Relaxed structures: CaAlF6

Films of CaAlF6 with (001) faces were cut to different thicknesses. Each has the bulk's composition, and bare surfaces. The in-plane lattice was held at the bulk's, and all atoms relaxed.

The (001) surface of CaAlF6 (Fm-3m), 4.0 Å film, relaxed in r2SCAN (VASP):
8
Lattice="5.7126 0 0 0 5.7126 0 0 0 16.6149" pbc="T T F"
F 0 0 6.536
Al 0 0 8.307
F 1.289 1.289 8.307
F 4.424 1.289 8.307
Ca 2.856 2.856 8.307
F 1.289 4.424 8.307
F 4.424 4.424 8.307
F 0 0 10.079

The (001) surface of CaAlF6 (Fm-3m), 4.0 Å film, relaxed in PBEsol (VASP):
8
Lattice="5.7087 0 0 0 5.7087 0 0 0 16.6149" pbc="T T F"
F 0 0 6.532
Al 0 0 8.307
F 1.298 1.298 8.307
F 4.411 1.298 8.307
Ca 2.854 2.854 8.307
F 1.298 4.411 8.307
F 4.411 4.411 8.307
F 0 0 10.083

The (001) surface of CaAlF6 (Fm-3m), 8.1 Å film, relaxed in r2SCAN (VASP):
16
Lattice="5.7126 0 0 0 5.7126 0 0 0 20.6595" pbc="T T F"
F 0 0 6.444
Al 0 0 8.222
F 1.277 1.277 8.211
F 4.435 1.277 8.211
F 1.277 4.435 8.211
F 4.435 4.435 8.211
Ca 2.856 2.856 8.449
F 0 0 10.016
F 2.856 2.856 10.644
Ca 0 0 12.21
F 1.579 1.579 12.448
F 4.134 1.579 12.448
Al 2.856 2.856 12.438
F 1.579 4.134 12.448
F 4.134 4.134 12.448
F 2.856 2.856 14.216

The (001) surface of CaAlF6 (Fm-3m), 8.1 Å film, relaxed in PBEsol (VASP):
16
Lattice="5.7087 0 0 0 5.7087 0 0 0 20.6595" pbc="T T F"
F 0 0 6.433
Al 0 0 8.215
F 1.285 1.285 8.208
F 4.424 1.285 8.208
F 1.285 4.424 8.208
F 4.424 4.424 8.208
Ca 2.854 2.854 8.468
F 0 0 10.018
F 2.854 2.854 10.642
Ca 0 0 12.192
Al 2.854 2.854 12.445
F 1.57 1.57 12.452
F 4.139 1.57 12.452
F 1.57 4.139 12.452
F 4.139 4.139 12.452
F 2.854 2.854 14.227

The (001) surface of CaAlF6 (Fm-3m), 12.1 Å film, relaxed in r2SCAN (VASP):
24
Lattice="5.7126 0 0 0 5.7126 0 0 0 24.7042" pbc="T T F"
F 0 0 6.495
F 1.275 1.275 8.241
F 4.438 1.275 8.241
F 1.275 4.438 8.241
F 4.438 4.438 8.241
Al 0 0 8.28
Ca 2.856 2.856 8.4
F 0 0 10.067
F 2.856 2.856 10.563
Ca 0 0 12.352
F 1.589 1.589 12.352
F 4.124 1.589 12.352
Al 2.856 2.856 12.352
F 1.589 4.124 12.352
F 4.124 4.124 12.352
F 2.856 2.856 14.141
F 0 0 14.638
Ca 2.856 2.856 16.304
Al 0 0 16.424
F 1.275 1.275 16.463
F 4.438 1.275 16.463
F 1.275 4.438 16.463
F 4.438 4.438 16.463
F 0 0 18.209

The (001) surface of CaAlF6 (Fm-3m), 12.1 Å film, relaxed in PBEsol (VASP):
24
Lattice="5.7087 0 0 0 5.7087 0 0 0 24.7042" pbc="T T F"
F 0 0 6.479
F 1.282 1.282 8.233
F 4.427 1.282 8.233
F 1.282 4.427 8.233
F 4.427 4.427 8.233
Al 0 0 8.269
Ca 2.854 2.854 8.41
F 0 0 10.066
F 2.854 2.854 10.555
Ca 0 0 12.352
F 1.581 1.581 12.352
F 4.128 1.581 12.352
Al 2.854 2.854 12.352
F 1.581 4.128 12.352
F 4.128 4.128 12.352
F 2.854 2.854 14.149
F 0 0 14.638
Ca 2.854 2.854 16.294
Al 0 0 16.435
F 1.282 1.282 16.471
F 4.427 1.282 16.471
F 1.282 4.427 16.471
F 4.427 4.427 16.471
F 0 0 18.226
